Relaxed structures: LaTaO4

Hydrostatic pressure was applied to LaTaO4. The atoms and the lattice relaxed at each pressure.

LaTaO4 (I41/a), relaxed in r2SCAN (VASP):
{"group": "I4_1/a", "origin": 2, "cell": {"a": 5.41, "c": 11.591}, "sites": [["La", "4b", 0, 0.25, 0.625], ["O", "16f", 0.1633, 0.0076, 0.212], ["Ta", "4a", 0, 0.25, 0.125]]}

LaTaO4 (I41/a), at 5 GPa, relaxed in r2SCAN (VASP):
{"group": "I4_1/a", "origin": 2, "cell": {"a": 5.356, "c": 11.363}, "sites": [["La", "4b", 0, 0.25, 0.625], ["O", "16f", 0.1702, 0.0106, 0.2143], ["Ta", "4a", 0, 0.25, 0.125]]}

LaTaO4 (I41/a), at 5 GPa, relaxed in PBEsol (VASP):
{"group": "I4_1/a", "origin": 2, "cell": {"a": 5.323, "c": 11.219}, "sites": [["La", "4b", 0, 0.25, 0.625], ["O", "16f", 0.1751, 0.0118, 0.216], ["Ta", "4a", 0, 0.25, 0.125]]}

LaTaO4 (I41/a), at 5 GPa, relaxed in HSE06 (VASP):
{"group": "I4_1/a", "origin": 2, "cell": {"a": 5.347, "c": 11.368}, "sites": [["La", "4b", 0, 0.25, 0.625], ["O", "16f", 0.1684, 0.0097, 0.2136], ["Ta", "4a", 0, 0.25, 0.125]]}

LaTaO4 (I41/a), at 10 GPa, relaxed in r2SCAN (VASP):
{"group": "I4_1/a", "origin": 2, "cell": {"a": 5.31, "c": 11.155}, "sites": [["La", "4b", 0, 0.25, 0.625], ["O", "16f", 0.1768, 0.0137, 0.2165], ["Ta", "4a", 0, 0.25, 0.125]]}

LaTaO4 (I41/a), at 10 GPa, relaxed in PBEsol (VASP):
{"group": "I4_1/a", "origin": 2, "cell": {"a": 5.278, "c": 11.001}, "sites": [["La", "4b", 0, 0.25, 0.625], ["O", "16f", 0.1822, 0.0153, 0.2184], ["Ta", "4a", 0, 0.25, 0.125]]}

LaTaO4 (I41/a), at 15 GPa, relaxed in r2SCAN (VASP):
{"group": "I4_1/a", "origin": 2, "cell": {"a": 5.271, "c": 10.966}, "sites": [["La", "4b", 0, 0.25, 0.625], ["O", "16f", 0.1828, 0.0165, 0.2185], ["Ta", "4a", 0, 0.25, 0.125]]}

LaTaO4 (I41/a), at 15 GPa, relaxed in PBEsol (VASP):
{"group": "I4_1/a", "origin": 2, "cell": {"a": 5.239, "c": 10.807}, "sites": [["La", "4b", 0, 0.25, 0.625], ["O", "16f", 0.1885, 0.0183, 0.2206], ["Ta", "4a", 0, 0.25, 0.125]]}

LaTaO4 (I41/a), at 15 GPa, relaxed in HSE06 (VASP):
{"group": "I4_1/a", "origin": 2, "cell": {"a": 5.261, "c": 10.961}, "sites": [["La", "4b", 0, 0.25, 0.625], ["O", "16f", 0.1813, 0.0158, 0.2179], ["Ta", "4a", 0, 0.25, 0.125]]}

LaTaO4 (I41/a), at 20 GPa, relaxed in r2SCAN (VASP):
{"group": "I4_1/a", "origin": 2, "cell": {"a": 5.236, "c": 10.795}, "sites": [["La", "4b", 0, 0.25, 0.625], ["O", "16f", 0.1881, 0.019, 0.2203], ["Ta", "4a", 0, 0.25, 0.125]]}

LaTaO4 (I41/a), at 20 GPa, relaxed in PBEsol (VASP):
{"group": "I4_1/a", "origin": 2, "cell": {"a": 5.205, "c": 10.634}, "sites": [["La", "4b", 0, 0.25, 0.625], ["O", "16f", 0.1941, 0.0209, 0.2226], ["Ta", "4a", 0, 0.25, 0.125]]}

LaTaO4 (I41/a), at 20 GPa, relaxed in HSE06 (VASP):
{"group": "I4_1/a", "origin": 2, "cell": {"a": 5.226, "c": 10.786}, "sites": [["La", "4b", 0, 0.25, 0.625], ["O", "16f", 0.1869, 0.0185, 0.2198], ["Ta", "4a", 0, 0.25, 0.125]]}
